Relaxed structures: Sn5Si

One point defect at a time was put into Sn5Si: Si-on-Sn antisite (site 2 of 5); Sn vacancy (site 5 of 5); Cu interstitial. The perfect cell has 36 atoms. Its lattice was held, and the atoms relaxed.

A neutral Si-on-Sn antisite (site 2 of 5) in Sn5Si (P-3m1), 36-atom cell, relaxed in PBEsol:
{"group": "P31m", "cell": {"a": 7.8, "c": 21.997}, "sites": [["Si", "1a", 0, 0, 0.8477], ["Si", "3c", 0, 0.3304, 0.6877], ["Si", "3c", 0, 0.3337, 0.3147], ["Sn", "1a", 0, 0, 0.3486], ["Sn", "1a", 0, 0, 0.4782], ["Sn", "1a", 0, 0, 0.9676], ["Sn", "2b", "1/3", "2/3", 0.3485], ["Sn", "2b", "1/3", "2/3", 0.4774], ["Sn", "2b", "1/3", "2/3", 0.8481], ["Sn", "2b", "1/3", "2/3", 0.9759], ["Sn", "3c", 0, 0.315, 0.8063], ["Sn", "3c", 0, 0.3349, 0.1962], ["Sn", "3c", 0, 0.6653, 0.654], ["Sn", "3c", 0, 0.6656, 0.5246], ["Sn", "3c", 0, 0.669, 0.1487], ["Sn", "3c", 0, 0.6712, 0.0204]]}

A neutral Sn vacancy (site 5 of 5) in Sn5Si (P-3m1), 36-atom cell, relaxed in PBEsol:
{"group": "P31m", "cell": {"a": 7.8, "c": 21.997}, "sites": [["Si", "3c", 0, 0.3312, 0.3241], ["Si", "3c", 0, 0.3355, 0.6772], ["Sn", "1a", 0, 0, 0.3682], ["Sn", "1a", 0, 0, 0.845], ["Sn", "1a", 0, 0, 0.9753], ["Sn", "2b", "1/3", "2/3", 0.3574], ["Sn", "2b", "1/3", "2/3", 0.489], ["Sn", "2b", "1/3", "2/3", 0.847], ["Sn", "2b", "1/3", "2/3", 0.9765], ["Sn", "3c", 0, 0.33, 0.2051], ["Sn", "3c", 0, 0.3358, 0.7962], ["Sn", "3c", 0, 0.6649, 0.1548], ["Sn", "3c", 0, 0.6672, 0.0251], ["Sn", "3c", 0, 0.6715, 0.6406], ["Sn", "3c", 0, 0.75, 0.5086]]}

A neutral Cu interstitial in Sn5Si (P-3m1), 36-atom cell, spin-polarized, relaxed in PBEsol:
{"group": "P31m", "cell": {"a": 7.8, "c": 21.997}, "sites": [["Cu", "1a", 0, 0, 0.6887], ["Si", "3c", 0, 0.3169, 0.6849], ["Si", "3c", 0, 0.3328, 0.3135], ["Sn", "1a", 0, 0, 0.3467], ["Sn", "1a", 0, 0, 0.4754], ["Sn", "1a", 0, 0, 0.8511], ["Sn", "1a", 0, 0, 0.9784], ["Sn", "2b", "1/3", "2/3", 0.3455], ["Sn", "2b", "1/3", "2/3", 0.4738], ["Sn", "2b", "1/3", "2/3", 0.8471], ["Sn", "2b", "1/3", "2/3", 0.975], ["Sn", "3c", 0, 0.3297, 0.8026], ["Sn", "3c", 0, 0.3323, 0.1957], ["Sn", "3c", 0, 0.6551, 0.6484], ["Sn", "3c", 0, 0.6646, 0.0223], ["Sn", "3c", 0, 0.6655, 0.1498], ["Sn", "3c", 0, 0.6659, 0.5199]]}
